Computed properties of Nb2Ir3Co3 (P-6m2)

This crystal was built from Mo2Ir3Co3 (P-6m2) by replacing Mo by Nb.

The geometry is from r2SCAN (VASP, 450 eV cutoff) under symmetry constraints. Single-point runs followed with mTASK (VASP). Values from PBEsol (VASP) and the machine-learned potential PET-OMat-S follow a separate relaxation.

Computing times, on virtual CPUs of a shared Intel Xeon server
Method | k-points | One run
r2SCAN (VASP) | 8×8×9 | not given
PBEsol (VASP) | 8×8×9 | not given
mTASK (VASP) | 8×8×9 | not given
PET-OMat-S | n/a | under 1 s on 1 CPU
PBEsol+DMFT (w2dynamics) | 10×10×10 | 21 min on 8 CPUs
One run is the wall time to compute the 8-atom cell from scratch, at fixed geometry with those k-points, plus any analysis of its bands, orbitals and charges, which differs between methods. DMFT's k-points and times are for primitive cells, which can have fewer atoms, and one run covers its bands and all the iterations of its loop.

r2SCAN tends to overstate a metal's moments. mTASK is a more strongly nonlocal form of the meta-GGA TASK, made for the gaps of low-dimensional materials. The density of states is a broadened average over interpolated bands, and can be 20% or more from the value at the Fermi level itself. The spins were started parallel, and another order may lie lower.

Hexagonal, P-6m2 (No. 187), with a = 5.432 Å, c = 4.317 Å
Co 3j (0.1708, 0.3416, 0)
Nb 1e (2/3, 1/3, 0), 1b (0, 0, 1/2)
Ir 3k (0.0099, 0.5049, 1/2)

Property | Method and value
Formation energy (eV/atom) | r2SCAN gives −0.378, PBEsol gives −0.405, PET-OMat-S gives −0.369
Spin moment per atom (μB) | r2SCAN gives 0.40, PBEsol gives 0.07, mTASK gives 0.48
Volume per atom (Å³) | r2SCAN gives 13.79, PBEsol gives 13.32, PET-OMat-S gives 13.88
Bulk modulus (GPa) | PET-OMat-S gives 251
Density of states at E_F (states/eV per atom) | r2SCAN gives 0.77, PBEsol gives 0.72, mTASK gives 0.82

It has no band gap in r2SCAN, and the states at the Fermi level are mainly Co d and Ir d. Dynamical mean-field theory (PBEsol+DMFT in w2dynamics; U = 7.3 eV and J = 0.88 eV on Co d; U = 3 eV and J = 0.48 eV on Nb d) describes the paramagnet at 600 K. Such results depend on U and J. The paramagnet is a Fermi liquid. It has a mass enhancement of 1.5 and no large unscreened d moment.

At 0 K, PET-OMat-S finds no imaginary vibration in a supercell of 64 atoms.